Relaxed structures: Sr2Nb2O7

In Sr2Nb2O7, every Sr atom was replaced by Ca or Ba. Each began in the structure of Sr2Nb2O7, and the atoms and the lattice relaxed within its symmetry.

Sr2Nb2O7 (Cmc21), relaxed in PBEsol (VASP):
{"group": "Cmc2_1", "cell": {"a": 3.952, "b": 26.87, "c": 5.689}, "sites": [["Nb", "4a", 0, 0.0569, 0.9733], ["Nb", "4a", 0, 0.1611, 0.4966], ["O", "4a", 0, 0.0064, 0.2253], ["O", "4a", 0, 0.0934, 0.675], ["O", "4a", 0, 0.1085, 0.1868], ["O", "4a", 0, 0.2012, 0.7569], ["O", "4a", 0, 0.2134, 0.2798], ["O", "4a", 0, 0.3495, 0.968], ["O", "4a", 0, 0.4521, 0.4508], ["Sr", "4a", 0, 0.29, 0.5263], ["Sr", "4a", 0, 0.4478, 0.9712]]}

Ba2Nb2O7 (Cmc21), held on the lattice of Sr2Nb2O7, relaxed in PBEsol (VASP):
{"group": "Cmc2_1", "cell": {"a": 3.952, "b": 26.87, "c": 5.689}, "sites": [["Ba", "4a", 0, 0.3011, 0.0223], ["Ba", "4a", 0, 0.4462, 0.5217], ["Nb", "4a", 0, 0.0572, 0.5218], ["Nb", "4a", 0, 0.1655, 0.0221], ["O", "4a", 0, 0, 0.7715], ["O", "4a", 0, 0.1035, 0.2719], ["O", "4a", 0, 0.1036, 0.7709], ["O", "4a", 0, 0.2114, 0.2567], ["O", "4a", 0, 0.2115, 0.7878], ["O", "4a", 0, 0.3458, 0.5217], ["O", "4a", 0, 0.45, 0.0215]]}
